MoIr3O8 (C2/m)

MoIr3O8 was built from WIr3O8 (C2/m; itself made from IrO2 by substitution) by replacing W by Mo.

The geometry is from PBEsol (Quantum ESPRESSO, 50 Ry cutoff) under symmetry constraints. Values from the machine-learned potential PET-MAD-S 1.6 follow a separate relaxation.

Computing times, on virtual CPUs of a shared server
Method | k-points | One run
PBEsol (Quantum ESPRESSO) | 6×6×7 | 3.9 min on 8 CPUs
LAK (VASP) | 6×6×7 | not given
PET-MAD-S 1.6 | n/a | under 1 s on 1 CPU
One run is the wall time to compute the 12-atom cell from scratch, at fixed geometry with those k-points, plus any analysis of its bands, orbitals and charges, which differs between methods.

The density of states is a broadened average over interpolated bands, and can be 20% or more from the value at the Fermi level itself.

data_MoIr3O8
_symmetry_space_group_name_H-M 'C2/m'
_symmetry_Int_Tables_number 12
_cell_length_a 9.075
_cell_length_b 6.281
_cell_length_c 4.504
_cell_angle_alpha 90
_cell_angle_beta 90.29
_cell_angle_gamma 90
loop_
_atom_site_label
_atom_site_fract_x
_atom_site_fract_y
_atom_site_fract_z
O1 0.6535 0 0.3081
O2 0.4051 0.2572 0.1925
O3 0.1542 0 0.3046
Mo1 0 0 0
Ir1 0.25 0.25 0.5
Ir2 0 0.5 0

Method | Formation energy (eV/atom) | Volume per atom (Å³) | Bulk modulus (GPa) | Density of states within 0.4 eV of E_F (states/eV per atom)
PBEsol | −1.145 | 10.70 | n/a | 0.47
PET-MAD-S 1.6 | n/a | 10.83 | 244 | n/a

It has no band gap in PBEsol, and the states at the Fermi level are mainly Ir d, Mo d and O p.

At 0 K, PET-MAD-S 1.6 finds no imaginary vibration in a supercell of 24 atoms.